Relaxed structures: CaSiO3

In CaSiO3, every Ca atom was replaced by Mg, Zn or Ba. Each began in the structure of CaSiO3, and the atoms and the lattice relaxed within its symmetry.

CaSiO3 (Pm-3m), relaxed in MS-PBEl (VASP):
{"group": "Pm-3m", "cell": {"a": 3.603}, "sites": [["Ca", "1a", 0, 0, 0], ["O", "3c", 0, 0.5, 0.5], ["Si", "1b", 0.5, 0.5, 0.5]]}

MgSiO3 (Pm-3m), unstable to distortion according to a learned potential, relaxed in HSE06 (our DFT code):
{"group": "Pm-3m", "cell": {"a": 3.489}, "sites": [["Mg", "1a", 0, 0, 0], ["O", "3c", 0, 0.5, 0.5], ["Si", "1b", 0.5, 0.5, 0.5]]}

MgSiO3 (Pm-3m), unstable to distortion according to a learned potential, relaxed in PBEsol (our DFT code):
{"group": "Pm-3m", "cell": {"a": 3.504}, "sites": [["Mg", "1a", 0, 0, 0], ["O", "3c", 0, 0.5, 0.5], ["Si", "1b", 0.5, 0.5, 0.5]]}

MgSiO3 (Pm-3m), unstable to distortion according to a learned potential, relaxed in r2SCAN (our DFT code):
{"group": "Pm-3m", "cell": {"a": 3.496}, "sites": [["Mg", "1a", 0, 0, 0], ["O", "3c", 0, 0.5, 0.5], ["Si", "1b", 0.5, 0.5, 0.5]]}

MgSiO3 (Pm-3m), unstable to distortion according to a learned potential, relaxed in LDA (VASP):
{"group": "Pm-3m", "cell": {"a": 3.48}, "sites": [["Mg", "1a", 0, 0, 0], ["O", "3c", 0, 0.5, 0.5], ["Si", "1b", 0.5, 0.5, 0.5]]}

MgSiO3 (Pm-3m), unstable to distortion according to a learned potential, relaxed in MS-PBEl (VASP):
{"group": "Pm-3m", "cell": {"a": 3.518}, "sites": [["Mg", "1a", 0, 0, 0], ["O", "3c", 0, 0.5, 0.5], ["Si", "1b", 0.5, 0.5, 0.5]]}

MgSiO3 (Pm-3m), unstable to distortion according to a learned potential, relaxed in SCAN (VASP):
{"group": "Pm-3m", "cell": {"a": 3.489}, "sites": [["Mg", "1a", 0, 0, 0], ["O", "3c", 0, 0.5, 0.5], ["Si", "1b", 0.5, 0.5, 0.5]]}

ZnSiO3 (Pm-3m), unstable to distortion according to a learned potential, relaxed in PBEsol (our DFT code):
{"group": "Pm-3m", "cell": {"a": 3.506}, "sites": [["O", "3c", 0, 0.5, 0.5], ["Si", "1b", 0.5, 0.5, 0.5], ["Zn", "1a", 0, 0, 0]]}

ZnSiO3 (Pm-3m), unstable to distortion according to a learned potential, relaxed in r2SCAN (our DFT code):
{"group": "Pm-3m", "cell": {"a": 3.499}, "sites": [["O", "3c", 0, 0.5, 0.5], ["Si", "1b", 0.5, 0.5, 0.5], ["Zn", "1a", 0, 0, 0]]}

ZnSiO3 (Pm-3m), unstable to distortion according to a learned potential, relaxed in LDA (VASP):
{"group": "Pm-3m", "cell": {"a": 3.483}, "sites": [["O", "3c", 0, 0.5, 0.5], ["Si", "1b", 0.5, 0.5, 0.5], ["Zn", "1a", 0, 0, 0]]}

ZnSiO3 (Pm-3m), unstable to distortion according to a learned potential, relaxed in MS-PBEl (VASP):
{"group": "Pm-3m", "cell": {"a": 3.526}, "sites": [["O", "3c", 0, 0.5, 0.5], ["Si", "1b", 0.5, 0.5, 0.5], ["Zn", "1a", 0, 0, 0]]}

ZnSiO3 (Pm-3m), unstable to distortion according to a learned potential, relaxed in SCAN (VASP):
{"group": "Pm-3m", "cell": {"a": 3.494}, "sites": [["O", "3c", 0, 0.5, 0.5], ["Si", "1b", 0.5, 0.5, 0.5], ["Zn", "1a", 0, 0, 0]]}

BaSiO3 (Pm-3m), unstable to distortion according to a learned potential, relaxed in LDA (VASP):
{"group": "Pm-3m", "cell": {"a": 3.75}, "sites": [["Ba", "1a", 0, 0, 0], ["O", "3c", 0, 0.5, 0.5], ["Si", "1b", 0.5, 0.5, 0.5]]}

BaSiO3 (Pm-3m), unstable to distortion according to a learned potential, relaxed in MS-PBEl (VASP):
{"group": "Pm-3m", "cell": {"a": 3.811}, "sites": [["Ba", "1a", 0, 0, 0], ["O", "3c", 0, 0.5, 0.5], ["Si", "1b", 0.5, 0.5, 0.5]]}

BaSiO3 (Pm-3m), unstable to distortion according to a learned potential, relaxed in SCAN (VASP):
{"group": "Pm-3m", "cell": {"a": 3.787}, "sites": [["Ba", "1a", 0, 0, 0], ["O", "3c", 0, 0.5, 0.5], ["Si", "1b", 0.5, 0.5, 0.5]]}
